Relaxed structures: TaTiW8

In TaTiW8, every Ti atom was replaced by Zr or Mo. Each began in the structure of TaTiW8, and the atoms and the lattice relaxed within its symmetry.

TaTiW8 (P-1), relaxed in BEEF-vdW (VASP):
{"group": "P-1", "cell": {"a": 5.3, "b": 5.3, "c": 6.951, "alpha": 78.03, "beta": 69.76, "gamma": 63.15}, "sites": [["Ta", "1a", 0, 0, 0], ["Ti", "1e", 0.5, 0.5, 0], ["W", "2i", 0.0031, 0.5981, 0.7983], ["W", "2i", 0.0034, 0.7964, 0.4002], ["W", "2i", 0.4967, 0.9022, 0.2027], ["W", "2i", 0.4978, 0.7019, 0.6004]]}

TaTiW8 (P-1), relaxed in r2SCAN+SOC (our DFT code):
{"group": "P-1", "cell": {"a": 5.271, "b": 5.271, "c": 6.908, "alpha": 69.75, "beta": 78.03, "gamma": 63.21}, "sites": [["Ta", "1a", 0, 0, 0], ["Ti", "1e", 0.5, 0.5, 0], ["W", "2i", 0.0971, 0.5035, 0.797], ["W", "2i", 0.2036, 0.9966, 0.5998], ["W", "2i", 0.2979, 0.5021, 0.4001], ["W", "2i", 0.402, 0.9962, 0.202]]}

TaTiW8 (P-1), relaxed in rev-vdW-DF2 (CP2K):
{"group": "P-1", "cell": {"a": 5.267, "b": 5.267, "c": 6.912, "alpha": 69.75, "beta": 78.01, "gamma": 63.13}, "sites": [["Ta", "1a", 0, 0, 0], ["Ti", "1e", 0.5, 0.5, 0], ["W", "2i", 0.0978, 0.503, 0.7973], ["W", "2i", 0.2036, 0.9966, 0.5997], ["W", "2i", 0.2981, 0.5019, 0.4], ["W", "2i", 0.4017, 0.9969, 0.2017]]}

ZrTaW8 (P-1), relaxed in PBEsol (our DFT code):
{"group": "P-1", "cell": {"a": 5.287, "b": 5.289, "c": 6.949, "alpha": 69.79, "beta": 78.01, "gamma": 63.14}, "sites": [["Ta", "1a", 0, 0, 0], ["W", "2i", 0.0969, 0.5029, 0.7938], ["W", "2i", 0.2027, 0.9982, 0.5979], ["W", "2i", 0.2961, 0.5019, 0.4038], ["W", "2i", 0.3998, 0.9941, 0.2055], ["Zr", "1e", 0.5, 0.5, 0]]}

ZrTaW8 (P-1), relaxed in HSE06 (our DFT code):
{"group": "P-1", "cell": {"a": 5.308, "b": 5.31, "c": 6.956, "alpha": 78.06, "beta": 69.81, "gamma": 63.41}, "sites": [["Ta", "1a", 0, 0, 0], ["W", "2i", 0.0027, 0.7966, 0.4015], ["W", "2i", 0.0079, 0.5994, 0.7936], ["W", "2i", 0.4955, 0.905, 0.2073], ["W", "2i", 0.4973, 0.7048, 0.5962], ["Zr", "1e", 0.5, 0.5, 0]]}

TaMoW8 (P-1), relaxed in PBEsol (our DFT code):
{"group": "P-1", "cell": {"a": 5.244, "b": 5.249, "c": 6.888, "alpha": 69.75, "beta": 77.96, "gamma": 62.92}, "sites": [["Mo", "1e", 0.5, 0.5, 0], ["Ta", "1a", 0, 0, 0], ["W", "2i", 0.102, 0.5019, 0.7989], ["W", "2i", 0.2009, 0.0005, 0.598], ["W", "2i", 0.299, 0.5016, 0.3996], ["W", "2i", 0.4016, 0.0008, 0.2017]]}

TaMoW8 (P-1), relaxed in BEEF-vdW (VASP):
{"group": "P-1", "cell": {"a": 5.3, "b": 5.306, "c": 6.967, "alpha": 69.78, "beta": 77.95, "gamma": 62.89}, "sites": [["Mo", "1e", 0.5, 0.5, 0], ["Ta", "1a", 0, 0, 0], ["W", "2i", 0.1021, 0.5022, 0.7988], ["W", "2i", 0.2009, 0.0007, 0.5979], ["W", "2i", 0.2989, 0.5018, 0.3996], ["W", "2i", 0.4019, 0.0008, 0.2017]]}

TaMoW8 (P-1), relaxed in r2SCAN+SOC (our DFT code):
{"group": "P-1", "cell": {"a": 5.273, "b": 5.274, "c": 6.927, "alpha": 69.8, "beta": 78.0, "gamma": 62.86}, "sites": [["Mo", "1e", 0.5, 0.5, 0], ["Ta", "1a", 0, 0, 0], ["W", "2i", 0.1023, 0.5023, 0.7988], ["W", "2i", 0.2008, 0.0008, 0.5977], ["W", "2i", 0.2988, 0.5018, 0.3995], ["W", "2i", 0.402, 0.001, 0.2018]]}

TaMoW8 (P-1), relaxed in HSE06 (our DFT code):
{"group": "P-1", "cell": {"a": 5.258, "b": 5.264, "c": 6.912, "alpha": 69.8, "beta": 77.99, "gamma": 62.89}, "sites": [["Mo", "1e", 0.5, 0.5, 0], ["Ta", "1a", 0, 0, 0], ["W", "2i", 0.1024, 0.5026, 0.7989], ["W", "2i", 0.2008, 0.001, 0.5977], ["W", "2i", 0.2988, 0.5021, 0.3993], ["W", "2i", 0.4023, 0.0011, 0.202]]}

TaMoW8 (P-1), relaxed in rev-vdW-DF2 (CP2K):
{"group": "P-1", "cell": {"a": 5.268, "b": 5.273, "c": 6.925, "alpha": 69.76, "beta": 77.98, "gamma": 62.91}, "sites": [["Mo", "1e", 0.5, 0.5, 0], ["Ta", "1a", 0, 0, 0], ["W", "2i", 0.1021, 0.502, 0.7988], ["W", "2i", 0.2009, 0.0007, 0.5978], ["W", "2i", 0.2988, 0.5017, 0.3998], ["W", "2i", 0.4016, 0.0008, 0.2018]]}
